AuCu3OS (R3m)

AuCu3OS was derived from AgCu3OS (R3m; itself made from Cu2O by substitution) by replacing Ag by Au.

The geometry is from PBE (VASP, 520 eV cutoff) under symmetry constraints. Single-point runs followed with G0W0@PBE (VASP). Values from PBE+U+D3(BJ) (GPAW; U = 5.0 eV on Cu 3d) follow a separate relaxation.

Computing times, on virtual CPUs of a shared server
Method | k-points | One run
PBE (VASP) | 6×6×6 | not given
PBE+U+D3(BJ) (GPAW) | 6×6×6 | 2.2 min on 2 CPUs
r2SCAN (Quantum ESPRESSO) | 6×6×6 | not given
HSE06 (VASP) | 3×3×3 | not given
G0W0@PBE (VASP) | 3×3×3 | not given
One run is the wall time to compute the 6-atom cell from scratch, at fixed geometry with those k-points, plus any analysis of its bands, orbitals and charges, which differs between methods.

The cell's proportions changed by 32% as it relaxed. Relaxed with PBE (GPAW) in place of PBE (VASP), this cell has proportions that differ by 4%, so its geometry is uncertain. The G0W0@PBE gap is rough, as its k-mesh is coarse. The formation energy's elemental references include the S8 molecule. In PBE, the conduction edge lies off the points of symmetry and was only roughly located, which at times puts the electron mass 10% or more off.

The crystal is trigonal, R3m (No. 160, hexagonal axes), with a = 6.561 Å, c = 8.488 Å. Its sites are O 3a (0, 0, 0.508); S 3a (0, 0, 0.992); Cu 9b (0.0219, 0.5110, 0.246); Au 3a (0, 0, 0.261).

Property | Method and value
Band gap (eV) | PBE gives 1.14, G0W0@PBE gives 1.76, PBE+U+D3(BJ) gives 1.45
Formation energy (eV/atom) | PBE gives −0.218
Volume per atom (Å³) | PBE gives 17.58, PBE+U+D3(BJ) gives 17.25
Bulk modulus (GPa) | PBE gives 85
Harmonic-mean electron mass (m_e) | PBE gives 0.702
Harmonic-mean hole mass (m_e) | PBE gives 0.50

In PBE the valence edge is mainly Cu d; the conduction edge is mainly Cu d and Au d. In GPAW, PBE gives a band gap of 1.03 eV, a bulk modulus of 75 GPa, a harmonic-mean electron mass of 1.386 m_e and a harmonic-mean hole mass of 0.59 m_e. The hybrid HSE06 in the program VASP disagrees on the band gap, giving 2.47 eV.

At 0 K, PBE finds no imaginary vibration at the zone centre, though the machine-learned potential MACE-MPA-0 finds a vibration that is very soft or unstable.